Relaxed structures: PtPd3Ni4

Biaxial strain was applied to PtPd3Ni4 in the (001) plane. Positive strain is tensile. The atoms and the rest of the lattice relaxed, so that the only stress is the imposed one.

PtPd3Ni4 (I4/mmm), spin-polarized, relaxed in PBEsol (VASP):
{"group": "I4/mmm", "cell": {"a": 3.771, "c": 14.236}, "sites": [["Ni", "8g", 0, 0.5, 0.1248], ["Pd", "2a", 0, 0, 0], ["Pd", "4e", 0, 0, 0.2498], ["Pt", "2b", 0, 0, 0.5]]}

PtPd3Ni4 (I4/mmm), -3% biaxial strain in the (001) plane, spin-polarized, relaxed in PBEsol (VASP):
{"group": "I4/mmm", "cell": {"a": 3.658, "c": 14.802}, "sites": [["Ni", "8g", 0, 0.5, 0.1247], ["Pd", "2a", 0, 0, 0], ["Pd", "4e", 0, 0, 0.2499], ["Pt", "2b", 0, 0, 0.5]]}

PtPd3Ni4 (I4/mmm), -1.5% biaxial strain in the (001) plane, spin-polarized, relaxed in PBEsol (VASP):
{"group": "I4/mmm", "cell": {"a": 3.714, "c": 14.523}, "sites": [["Ni", "8g", 0, 0.5, 0.1247], ["Pd", "2a", 0, 0, 0], ["Pd", "4e", 0, 0, 0.2498], ["Pt", "2b", 0, 0, 0.5]]}

PtPd3Ni4 (I4/mmm), +1.5% biaxial strain in the (001) plane, spin-polarized, relaxed in PBEsol (VASP):
{"group": "I4/mmm", "cell": {"a": 3.828, "c": 13.941}, "sites": [["Ni", "8g", 0, 0.5, 0.1248], ["Pd", "2a", 0, 0, 0], ["Pd", "4e", 0, 0, 0.2497], ["Pt", "2b", 0, 0, 0.5]]}

PtPd3Ni4 (I4/mmm), +3% biaxial strain in the (001) plane, spin-polarized, relaxed in PBEsol (VASP):
{"group": "I4/mmm", "cell": {"a": 3.884, "c": 13.621}, "sites": [["Ni", "8g", 0, 0.5, 0.1248], ["Pd", "2a", 0, 0, 0], ["Pd", "4e", 0, 0, 0.2497], ["Pt", "2b", 0, 0, 0.5]]}

PtPd3Ni4 (I4/mmm), +3% biaxial strain in the (001) plane, other dimensions held, spin-polarized, relaxed in PBEsol (VASP):
{"group": "I4/mmm", "cell": {"a": 3.884, "c": 14.236}, "sites": [["Ni", "8g", 0, 0.5, 0.1243], ["Pd", "2a", 0, 0, 0], ["Pd", "4e", 0, 0, 0.2497], ["Pt", "2b", 0, 0, 0.5]]}
